Computed properties of Sc9AlIn2N12 (C2/m)

Sc9AlIn2N12 was modelled from Sc3InN4 (R-3m; itself made from ScN by substitution) by replacing 33.3% of the In by Al in an ordered pattern.

Method
We optimised the atoms and lattice with plane-wave PBEsol in VASP, keeping the symmetry. We then ran the hybrid HSE03 (VASP) on the result. For comparison we relaxed it with the machine-learned potential PET-OMat-S+D3(BJ).

Computing times, on virtual CPUs of a shared server
Method | k-points | One run
PBEsol (VASP) | 5×5×2 | 3.7 min on 4 CPUs
r2SCAN (VASP) | 5×5×2 | 4.5 min on 8 CPUs
HSE03 (VASP) | 3×3×1 | 9.7 min on 8 CPUs
PET-OMat-S+D3(BJ) | n/a | under 1 s on 1 CPU
One run is the wall time to compute the 24-atom cell from scratch, at fixed geometry with those k-points, plus any analysis of its bands, orbitals and charges, which differs between methods.

The HSE03 k-mesh misses a band edge, which was reached by a step of 0.63 eV along the PBEsol bands.

Properties
Property | PBEsol | HSE03 | PET-OMat-S+D3(BJ)
Band gap (eV) | 0.56 | 1.49 | n/a
Formation energy (eV/atom) | −1.616 | n/a | −1.659
Volume per atom (Å³) | 11.20 | n/a | 11.23
Bulk modulus (GPa) | n/a | n/a | 207

In PBEsol the gap is indirect; the valence edge is mainly N p; the conduction edge is mainly Sc d. PBEsol in the program GPAW has no result, as it didn't converge within the allowed steps.

Stability
At 0 K, PET-OMat-S+D3(BJ) finds no imaginary vibration at the zone centre. Its PBEsol energy of mixing from Sc3InN4 and Sc3AlN4 in the R-3m structure is +11 meV/atom.

Structure
Monoclinic, C2/m (No. 12), with a = 5.503 Å, b = 9.532 Å, c = 10.411 Å, β = 100.1°
N 4i (0.354, 0, 0.1245), 8j (0.385, 0.344, 0.1244), 4i (0.125, 0, 0.3754), 8j (0.124, 0.333, 0.3735)
Sc 4i (0.750, 0, 0.2478), 8j (0.249, 0.166, 0.2480), 2d (0, 1/2, 1/2), 4h (0, 0.166, 1/2)
Al 2a (0, 0, 0)
In 4g (0, 1/3, 0)